Relaxed structures: CdSe

Biaxial strain was applied to CdSe in the (110) plane. Positive strain is tensile. The atoms and the rest of the lattice relaxed, so that the only stress is the imposed one.

CdSe (F-43m), relaxed in BLYP (Quantum ESPRESSO):
{"group": "F-43m", "cell": {"a": 6.295}, "sites": [["Cd", "4a", 0, 0, 0], ["Se", "4d", 0.25, 0.25, 0.75]]}

CdSe (F-43m), relaxed in r2SCAN-L (VASP):
{"group": "F-43m", "cell": {"a": 6.165}, "sites": [["Cd", "4a", 0, 0, 0], ["Se", "4d", 0.25, 0.25, 0.75]]}

CdSe (F-43m), relaxed in B3PW91 (VASP):
{"group": "F-43m", "cell": {"a": 6.161}, "sites": [["Cd", "4a", 0, 0, 0], ["Se", "4c", 0.25, 0.25, 0.25]]}

CdSe (F-43m), -1% biaxial strain in the (110) plane, relaxed in HSE06 (our DFT code):
{"group": "Imm2", "cell": {"a": 4.301, "b": 4.386, "c": 6.082}, "sites": [["Cd", "2a", 0, 0, 0.0021], ["Se", "2b", 0, 0.5, 0.2479]]}

CdSe (F-43m), -1% biaxial strain in the (110) plane, relaxed in r2SCAN-L (VASP):
{"group": "Imm2", "cell": {"a": 4.316, "b": 4.406, "c": 6.103}, "sites": [["Cd", "2a", 0, 0, 0.0023], ["Se", "2b", 0, 0.5, 0.2477]]}

CdSe (F-43m), -1% biaxial strain in the (110) plane, relaxed in LDA (CP2K):
{"group": "Imm2", "cell": {"a": 4.228, "b": 4.315, "c": 5.979}, "sites": [["Cd", "2a", 0, 0, 0.0022], ["Se", "2b", 0, 0.5, 0.2478]]}

CdSe (F-43m), -2% biaxial strain in the (110) plane, relaxed in HSE06 (our DFT code):
{"group": "Imm2", "cell": {"a": 4.257, "b": 4.431, "c": 6.021}, "sites": [["Cd", "2a", 0, 0, 0.0043], ["Se", "2b", 0, 0.5, 0.2457]]}

CdSe (F-43m), -2% biaxial strain in the (110) plane, relaxed in PBEsol (our DFT code):
{"group": "Imm2", "cell": {"a": 4.214, "b": 4.391, "c": 5.96}, "sites": [["Cd", "2a", 0, 0, 0.0047], ["Se", "2b", 0, 0.5, 0.2453]]}

CdSe (F-43m), -2% biaxial strain in the (110) plane, relaxed in r2SCAN (our DFT code):
{"group": "Imm2", "cell": {"a": 4.25, "b": 4.429, "c": 6.011}, "sites": [["Cd", "2a", 0, 0, 0.0047], ["Se", "2b", 0, 0.5, 0.2453]]}

CdSe (F-43m), -2% biaxial strain in the (110) plane, relaxed in r2SCAN-L (VASP):
{"group": "Imm2", "cell": {"a": 4.272, "b": 4.453, "c": 6.042}, "sites": [["Cd", "2a", 0, 0, 0.0048], ["Se", "2b", 0, 0.5, 0.2452]]}

CdSe (F-43m), -2% biaxial strain in the (110) plane, relaxed in LDA (CP2K):
{"group": "Imm2", "cell": {"a": 4.185, "b": 4.362, "c": 5.919}, "sites": [["Cd", "2a", 0, 0, 0.0047], ["Se", "2b", 0, 0.5, 0.2453]]}

CdSe (F-43m), -3% biaxial strain in the (110) plane, relaxed in HSE06 (our DFT code):
{"group": "Imm2", "cell": {"a": 4.214, "b": 4.476, "c": 5.959}, "sites": [["Cd", "2a", 0, 0, 0.0068], ["Se", "2b", 0, 0.5, 0.2432]]}

CdSe (F-43m), -3% biaxial strain in the (110) plane, relaxed in PBEsol (our DFT code):
{"group": "Imm2", "cell": {"a": 4.171, "b": 4.439, "c": 5.899}, "sites": [["Cd", "2a", 0, 0, 0.0073], ["Se", "2b", 0, 0.5, 0.2427]]}

CdSe (F-43m), -3% biaxial strain in the (110) plane, relaxed in r2SCAN (our DFT code):
{"group": "Imm2", "cell": {"a": 4.207, "b": 4.477, "c": 5.949}, "sites": [["Cd", "2a", 0, 0, 0.0073], ["Se", "2b", 0, 0.5, 0.2427]]}

CdSe (F-43m), -3% biaxial strain in the (110) plane, relaxed in BLYP (Quantum ESPRESSO):
{"group": "Imm2", "cell": {"a": 4.318, "b": 4.571, "c": 6.106}, "sites": [["Cd", "2a", 0, 0, 0.9944], ["Se", "2b", 0, 0.5, 0.7556]]}

CdSe (F-43m), -3% biaxial strain in the (110) plane, relaxed in r2SCAN-L (VASP):
{"group": "Imm2", "cell": {"a": 4.228, "b": 4.502, "c": 5.98}, "sites": [["Cd", "2a", 0, 0, 0.9925], ["Se", "2b", 0, 0.5, 0.7575]]}

CdSe (F-43m), -3% biaxial strain in the (110) plane, relaxed in B3PW91 (VASP):
{"group": "Imm2", "cell": {"a": 4.226, "b": 4.487, "c": 5.976}, "sites": [["Cd", "2a", 0, 0, 0.0067], ["Se", "2b", 0, 0.5, 0.2433]]}

CdSe (F-43m), -3% biaxial strain in the (110) plane, relaxed in LDA (CP2K):
{"group": "Imm2", "cell": {"a": 4.142, "b": 4.41, "c": 5.858}, "sites": [["Cd", "2a", 0, 0, 0.9927], ["Se", "2b", 0, 0.5, 0.7573]]}

CdSe (F-43m), -3% biaxial strain in the (110) plane, other dimensions held, relaxed in HSE06 (our DFT code):
{"group": "Imm2", "cell": {"a": 4.214, "b": 4.344, "c": 5.959}, "sites": [["Cd", "2a", 0, 0, 0.0036], ["Se", "2b", 0, 0.5, 0.2464]]}

CdSe (F-43m), -3% biaxial strain in the (110) plane, other dimensions held, relaxed in PBEsol (our DFT code):
{"group": "Imm2", "cell": {"a": 4.171, "b": 4.3, "c": 5.899}, "sites": [["Cd", "2a", 0, 0, 0.0038], ["Se", "2b", 0, 0.5, 0.2462]]}

CdSe (F-43m), -3% biaxial strain in the (110) plane, other dimensions held, relaxed in r2SCAN (our DFT code):
{"group": "Imm2", "cell": {"a": 4.207, "b": 4.337, "c": 5.949}, "sites": [["Cd", "2a", 0, 0, 0.0038], ["Se", "2b", 0, 0.5, 0.2462]]}

CdSe (F-43m), -3% biaxial strain in the (110) plane, other dimensions held, relaxed in r2SCAN-L (VASP):
{"group": "Imm2", "cell": {"a": 4.228, "b": 4.359, "c": 5.98}, "sites": [["Cd", "2a", 0, 0, 0.9962], ["Se", "2b", 0, 0.5, 0.7538]]}

CdSe (F-43m), -3% biaxial strain in the (110) plane, other dimensions held, relaxed in LDA (CP2K):
{"group": "Imm2", "cell": {"a": 4.142, "b": 4.27, "c": 5.858}, "sites": [["Cd", "2a", 0, 0, 0.9962], ["Se", "2b", 0, 0.5, 0.7538]]}
